Relaxed structures: Kr

Hydrostatic pressure was applied to Kr. The atoms and the lattice relaxed at each pressure.

Kr (P63/mmc), at 1 GPa, relaxed in vdW-DF3-opt1 (Quantum ESPRESSO):
{"group": "P6_3/mmc", "cell": {"a": 3.739, "c": 6.104}, "sites": [["Kr", "2c", "1/3", "2/3", 0.25]]}

Kr (P63/mmc), at 2 GPa, relaxed in rVV10 (our DFT code):
{"group": "P6_3/mmc", "cell": {"a": 3.667, "c": 5.99}, "sites": [["Kr", "2c", "1/3", "2/3", 0.25]]}

Kr (P63/mmc), at 2 GPa, relaxed in r2SCAN+D3(BJ) (our DFT code):
{"group": "P6_3/mmc", "cell": {"a": 3.701, "c": 6.044}, "sites": [["Kr", "2c", "1/3", "2/3", 0.25]]}

Kr (P63/mmc), at 2 GPa, relaxed in vdW-DF3-opt1 (Quantum ESPRESSO):
{"group": "P6_3/mmc", "cell": {"a": 3.646, "c": 5.953}, "sites": [["Kr", "2c", "1/3", "2/3", 0.25]]}

Kr (P63/mmc), at 3 GPa, relaxed in LDA (Quantum ESPRESSO):
{"group": "P6_3/mmc", "cell": {"a": 3.506, "c": 5.727}, "sites": [["Kr", "2c", "1/3", "2/3", 0.25]]}

Kr (P63/mmc), at 3 GPa, relaxed in vdW-DF3-opt1 (Quantum ESPRESSO):
{"group": "P6_3/mmc", "cell": {"a": 3.582, "c": 5.849}, "sites": [["Kr", "2c", "1/3", "2/3", 0.25]]}
